Relaxed structures: Ca2Au2Ga3Al

Hydrostatic pressure was applied to Ca2Au2Ga3Al. The atoms and the lattice relaxed at each pressure.

Ca2Au2Ga3Al (Cm), relaxed in PBEsol (GPAW):
{"group": "Cm", "cell": {"a": 10.273, "b": 4.442, "c": 6.796, "beta": 90.33}, "sites": [["Al", "2a", 0.2175, 0.5, 0.1962], ["Au", "2a", 0.2862, 0, 0.0052], ["Au", "2a", 0.3752, 0.5, 0.5027], ["Ca", "2a", 0.1664, 0, 0.5076], ["Ca", "2a", 0.4986, 0.5, 0.9997], ["Ga", "2a", 0.2095, 0.5, 0.8055], ["Ga", "2a", 0.4551, 0, 0.6981], ["Ga", "2a", 0.458, 0, 0.3063]]}

Ca2Au2Ga3Al (Cm), at 2 GPa, relaxed in r2SCAN (VASP):
{"group": "Cm", "cell": {"a": 10.238, "b": 4.44, "c": 6.734, "beta": 90.38}, "sites": [["Al", "2a", 0.2164, 0.5, 0.1948], ["Au", "2a", 0.2857, 0, 0.0056], ["Au", "2a", 0.375, 0.5, 0.5027], ["Ca", "2a", 0.1673, 0, 0.5078], ["Ca", "2a", 0.4975, 0.5, 0.9993], ["Ga", "2a", 0.208, 0.5, 0.8072], ["Ga", "2a", 0.4569, 0, 0.696], ["Ga", "2a", 0.4598, 0, 0.3078]]}

Ca2Au2Ga3Al (Cm), at 2 GPa, relaxed in PBEsol (GPAW):
{"group": "Cm", "cell": {"a": 10.189, "b": 4.416, "c": 6.725, "beta": 90.33}, "sites": [["Al", "2a", 0.2164, 0.5, 0.1966], ["Au", "2a", 0.2858, 0, 0.005], ["Au", "2a", 0.3759, 0.5, 0.5028], ["Ca", "2a", 0.167, 0, 0.5075], ["Ca", "2a", 0.498, 0.5, 0.9999], ["Ga", "2a", 0.2087, 0.5, 0.805], ["Ga", "2a", 0.4559, 0, 0.6985], ["Ga", "2a", 0.4587, 0, 0.3058]]}

Ca2Au2Ga3Al (Cm), at 4 GPa, relaxed in r2SCAN (VASP):
{"group": "Cm", "cell": {"a": 10.161, "b": 4.417, "c": 6.672, "beta": 90.35}, "sites": [["Al", "2a", 0.2155, 0.5, 0.1952], ["Au", "2a", 0.2854, 0, 0.0053], ["Au", "2a", 0.3756, 0.5, 0.5028], ["Ca", "2a", 0.1678, 0, 0.5078], ["Ca", "2a", 0.497, 0.5, 0.9996], ["Ga", "2a", 0.2073, 0.5, 0.8068], ["Ga", "2a", 0.4576, 0, 0.6963], ["Ga", "2a", 0.4602, 0, 0.3074]]}

Ca2Au2Ga3Al (Cm), at 4 GPa, relaxed in PBEsol (GPAW):
{"group": "Cm", "cell": {"a": 10.117, "b": 4.394, "c": 6.661, "beta": 90.31}, "sites": [["Al", "2a", 0.2156, 0.5, 0.197], ["Au", "2a", 0.2854, 0, 0.0049], ["Au", "2a", 0.3766, 0.5, 0.5027], ["Ca", "2a", 0.1675, 0, 0.5075], ["Ca", "2a", 0.4975, 0.5, 0.0001], ["Ga", "2a", 0.2081, 0.5, 0.8046], ["Ga", "2a", 0.4565, 0, 0.699], ["Ga", "2a", 0.4593, 0, 0.3055]]}

Ca2Au2Ga3Al (Cm), at 8 GPa, relaxed in r2SCAN (VASP):
{"group": "Cm", "cell": {"a": 10.035, "b": 4.377, "c": 6.565, "beta": 90.29}, "sites": [["Al", "2a", 0.2142, 0.5, 0.1959], ["Au", "2a", 0.2848, 0, 0.0051], ["Au", "2a", 0.3767, 0.5, 0.5027], ["Ca", "2a", 0.1686, 0, 0.5077], ["Ca", "2a", 0.4963, 0.5, 0.0001], ["Ga", "2a", 0.2066, 0.5, 0.8062], ["Ga", "2a", 0.4586, 0, 0.6969], ["Ga", "2a", 0.4608, 0, 0.3068]]}

Ca2Au2Ga3Al (Cm), at 8 GPa, relaxed in PBEsol (GPAW):
{"group": "Cm", "cell": {"a": 9.995, "b": 4.354, "c": 6.552, "beta": 90.28}, "sites": [["Al", "2a", 0.2143, 0.5, 0.1978], ["Au", "2a", 0.2845, 0, 0.0048], ["Au", "2a", 0.3778, 0.5, 0.5026], ["Ca", "2a", 0.1685, 0, 0.5073], ["Ca", "2a", 0.4966, 0.5, 0.0004], ["Ga", "2a", 0.2071, 0.5, 0.8038], ["Ga", "2a", 0.4575, 0, 0.6997], ["Ga", "2a", 0.4602, 0, 0.3048]]}
